Computed properties of Cd2Zr2O3Te3 (Pmm2)

Cd2Zr2O3Te3 was modelled from Pb2Zr2O3S3 (Pmm2; itself made from PbTiO3 by substitution) by replacing S by Te, then replacing Pb by Cd.

The geometry is from PBEsol (VASP, 520 eV cutoff) under symmetry constraints. Single-point runs followed with the hybrid HSE06 (VASP).

Computing times, on virtual CPUs of a shared server
Method | k-points | One run
PBEsol (VASP) | 5×3×5 | 4.6 min on 1 CPU
LAK (VASP) | 5×3×5 | 8.4 min on 2 CPUs
HSE06 (VASP) | 3×2×3 | 5 min on 8 CPUs
One run is the wall time to compute the 10-atom cell from scratch, at fixed geometry with those k-points, plus any analysis of its bands, orbitals and charges, which differs between methods.

An atom moved by 2.0 Å as the cell relaxed, so its bonds may not be those that it was built with. The cell's proportions changed by 35% as it relaxed. A machine-learned potential finds that this structure, once disturbed, distorts and gains at least 133 meV per atom. The HSE06 k-mesh misses a band edge, which was reached by a step of 0.19 eV along the PBEsol bands. Spin-orbit coupling is left out of the properties listed below, though the crystal holds Te.

The crystal is orthorhombic (Pmm2). Its primitive cell in JSON:
{"lattice_angstrom": [[5.4452, 0.0, 0.0], [0.0, 7.1062, 0.0], [0.0, 0.0, 7.1266]], "species": ["O", "O", "O", "Te", "Te", "Te", "Zr", "Zr", "Cd", "Cd"], "fractional": [[0.5, 0.717, 0.5099], [0.5, 0.0, 0.2006], [0.5, 0.283, 0.5099], [0.0, 0.0, 0.6441], [0.0, 0.5, 0.2438], [0.5, 0.5, 0.9206], [0.5, 0.0, 0.4513], [0.5, 0.5, 0.3557], [0.0, 0.7053, 0.8919], [0.0, 0.2947, 0.8919]]}

Band gap (eV): PBEsol gives 0.60, HSE06 gives 1.17
Formation energy (eV/atom): PBEsol gives −1.361
Volume per atom (Å³): PBEsol gives 27.58

In PBEsol the gap is indirect; the valence edge is mainly Te p; the conduction edge is mainly Te p and Cd s. The machine-learned potential MACE-MPA-0 has no result, as it relaxes the parent to another structure.

At 0 K, PBEsol finds it unstable, with imaginary vibration at the zone centre (down to 58i cm⁻¹).